Computed properties of CuGa4MnSe8 (R3m)

CuGa4MnSe8 was built from CuIn4MnSe8 (R3m) by replacing In by Ga.

We optimised the atoms and lattice with plane-wave r2SCAN in our DFT code, keeping the symmetry. For comparison we relaxed it with PBEsol (our DFT code) and the machine-learned potential PET-OMat-S.

Computing times, on virtual CPUs of a shared Intel Xeon server
Method | k-points | One run
r2SCAN (our DFT code) | 5×5×5 | 4.4 min on 2 CPUs
r2SCAN (VASP) | 5×5×5 | not given
PBEsol (our DFT code) | 5×5×5 | 2.6 min on 2 CPUs
r2SCAN+rVV10 (our DFT code) | 5×5×5 | 2.7 min on 2 CPUs
HSE06 (our DFT code) | 5×5×5 | 2.5 min on 16 CPUs
PET-OMat-S | n/a | under 1 s on 1 CPU
PBEsol+DMFT (w2dynamics) | 6×6×6 | not given
One run is the wall time to compute the 14-atom cell from scratch, at fixed geometry with those k-points, plus any analysis of its bands, orbitals and charges, which differs between methods. DMFT's k-points and times are for primitive cells, which can have fewer atoms, and one run covers its bands and all the iterations of its loop.

r2SCAN tends to overstate a metal's moments. The formation energy's elemental references include antiferromagnetic fcc Mn. Bulk CuGa4MnSe8 was computed with parallel spins. At its relaxed geometry under PBEsol, the lower of two antiparallel starts ends about 70 meV per magnetic atom higher, and no other order was tried. That test may not hold for r2SCAN, which finds much larger moments.

data_CuGa4MnSe8
_symmetry_space_group_name_H-M 'R3m'
_symmetry_Int_Tables_number 160
_cell_length_a 7.544
_cell_length_b 7.544
_cell_length_c 18.391
_cell_angle_alpha 90
_cell_angle_beta 90
_cell_angle_gamma 120
loop_
_atom_site_label
_atom_site_fract_x
_atom_site_fract_y
_atom_site_fract_z
Mn1 0 0 0.372
Cu1 0 0 0.9992
Se1 0 0 0.131
Se2 0 0 0.6176
Se3 0.0215 0.5108 0.1285
Se4 0.3192 0.1596 0.2913
Ga1 0 0 0.7519
Ga2 0.1574 0.3149 0.2119

Property | r2SCAN | PBEsol | PET-OMat-S
Formation energy (eV/atom) | −0.575 | −0.432 | −0.436
Spin moment per atom (μB) | 0.28 | 0.25 | n/a
Volume per atom (Å³) | 21.58 | 20.96 | 22.12
Bulk modulus (GPa) | n/a | n/a | 62

It has no band gap in r2SCAN. It has none in HSE06 either. Dynamical mean-field theory (PBEsol+DMFT in w2dynamics; U = 6 eV and J = 0.76 eV on Mn d; a static U of 3 eV on Se p) describes the paramagnet at 600 K. Such results depend on U and J, and some true Mott insulators stay metals. The paramagnet is a metal whose carriers scatter strongly off the large moments of Mn, so no mass enhancement is given. It has unscreened d moments of up to 4.0 μB.

At 0 K, PET-OMat-S finds no imaginary vibration at the zone centre.